Relaxed structures: Mg2Ru2Sn

The outermost plane of Mg on both faces of a (100) film of Mg2Ru2Sn was replaced by Zn, Ag or Cd. The film has 15 atoms in its cell. They relaxed, at the in-plane lattice that an earlier step gave it.

A (100) film of Mg2Ru2Sn, about 10 Å thick (on the ordered crystal's own axes), relaxed in PBEsol:
15
Lattice="6.5758 0 0 0 4.1564 0 0 0 21.7343" pbc="T T F"
Mg 4.241 0 6.629
Ru 2.508 2.078 6.884
Sn 0.027 2.078 7.5
Ru 4.234 2.078 8.468
Mg 2.137 0 8.684
Mg 5.527 0 9.772
Ru 0.846 2.078 10.006
Sn 3.288 2.078 10.867
Ru 5.73 2.078 11.728
Mg 1.049 0 11.962
Mg 4.439 0 13.05
Ru 2.342 2.078 13.266
Sn 6.549 2.078 14.234
Ru 4.068 2.078 14.851
Mg 2.335 0 15.106

A (100) film of Mg2Ru2Sn, about 10 Å thick (on the ordered crystal's own axes), with Zn for the outermost Mg, spin-polarized, relaxed in PBEsol:
15
Lattice="6.5758 0 0 0 4.1564 0 0 0 21.4747" pbc="T T F"
Zn 4.125 0 6.837
Ru 2.563 2.078 6.798
Sn 0.055 2.078 7.313
Ru 4.316 2.078 8.377
Mg 2.099 0 8.596
Mg 5.547 0 9.656
Ru 0.834 2.078 9.85
Sn 3.288 2.078 10.737
Ru 5.742 2.078 11.625
Mg 1.029 0 11.818
Mg 4.477 0 12.878
Ru 2.26 2.078 13.097
Sn 6.521 2.078 14.162
Zn 2.451 0 14.638
Ru 4.013 2.078 14.677

A (100) film of Mg2Ru2Sn, about 10 Å thick (on the ordered crystal's own axes), with Ag for the outermost Mg, spin-polarized, relaxed in PBEsol:
15
Lattice="6.5758 0 0 0 4.1564 0 0 0 21.4747" pbc="T T F"
Ag 4.431 0 6.639
Ru 2.567 2.078 6.817
Sn 0.033 2.078 7.288
Ru 4.29 2.078 8.408
Mg 2.193 0 8.536
Mg 5.554 0 9.661
Ru 0.826 2.078 9.835
Sn 3.288 2.078 10.737
Ru 5.749 2.078 11.64
Mg 1.022 0 11.814
Mg 4.383 0 12.939
Ru 2.285 2.078 13.067
Sn 6.542 2.078 14.187
Ru 4.009 2.078 14.658
Ag 2.145 0 14.835

A (100) film of Mg2Ru2Sn, about 10 Å thick (on the ordered crystal's own axes), with Cd for the outermost Mg, spin-polarized, relaxed in PBEsol:
15
Lattice="6.5758 0 0 0 4.1564 0 0 0 21.4747" pbc="T T F"
Cd 4.226 0 6.442
Ru 2.484 2.078 6.722
Sn 0.015 2.078 7.376
Ru 4.205 2.078 8.338
Mg 2.138 0 8.552
Mg 5.52 0 9.647
Ru 0.849 2.078 9.873
Sn 3.288 2.078 10.737
Ru 5.727 2.078 11.602
Mg 1.056 0 11.828
Mg 4.438 0 12.923
Ru 2.37 2.078 13.137
Sn 6.561 2.078 14.099
Ru 4.092 2.078 14.753
Cd 2.35 0 15.033
